CaMgLa4Se3S3 (P2/m)

CaMgLa4Se3S3 was derived from CaLa2S3 (P-3m1) by making a 1 + 1 superlattice of Ca and Mg (10-10) planes ({211} on the underlying cubic axes), then replacing 50% of the S by Se in an ordered pattern.

Structure relaxed by r2SCAN in the program VASP. Also run on that structure: the hybrid HSE06 (VASP). Relaxed separately: PBEsol (VASP).

Computing times, on virtual CPUs of a shared Intel Xeon server
Method | k-points | One run
r2SCAN (VASP) | 7×4×3 | 2.2 min on 12 CPUs
PBEsol (VASP) | 7×4×3 | 3 min on 4 CPUs
r2SCAN+rVV10 (VASP) | 7×4×3 | 9.9 min on 2 CPUs
MS-PBEl (VASP) | 7×4×3 | 2.6 min on 8 CPUs
HSE06 (VASP) | 8×4×4 | 37 min on 16 CPUs
One run is the wall time to compute the 12-atom cell from scratch, at fixed geometry with those k-points, plus any analysis of its bands, orbitals and charges, which differs between methods. HSE06 (VASP) takes its exact exchange from every second k-point along each axis.

The formation energy's elemental references include the S8 molecule. HSE06 tends to make a metal's bands too wide and its moments too large, so a GGA is often nearer to measurement. The density of states is a broadened average over interpolated bands, and can be 20% or more from the value at the Fermi level itself.

Formation energy (eV/atom): r2SCAN gives −2.151, PBEsol gives −1.930
Volume per atom (Å³): r2SCAN gives 25.48, PBEsol gives 24.55
Density of states within 0.4 eV of E_F (states/eV per atom): r2SCAN gives 0.37, HSE06 gives 0.27, PBEsol gives 0.38

It has no band gap in r2SCAN, and the states at the Fermi level are mainly La d and La f. It has none in HSE06 either.

At 0 K, the machine-learned potential PET-OMat-S finds it unstable, with imaginary vibration at the zone centre (down to 45i cm⁻¹). Its r2SCAN energy of mixing from CaMgLa4S6 and CaMgLa4Se6 in the P2/m structure is +23 meV/atom.

Monoclinic, P2/m (No. 10), with a = 7.170 Å, b = 4.155 Å, c = 10.265 Å, β = 90.5°
Se 1c (0, 0, 1/2), 2m (0.316, 0, 0.1474)
S 1h (1/2, 1/2, 1/2), 2n (0.842, 1/2, 0.1523)
Mg 1a (0, 0, 0)
Ca 1e (1/2, 1/2, 0)
La 2n (0.171, 1/2, 0.3363), 2m (0.660, 0, 0.3356)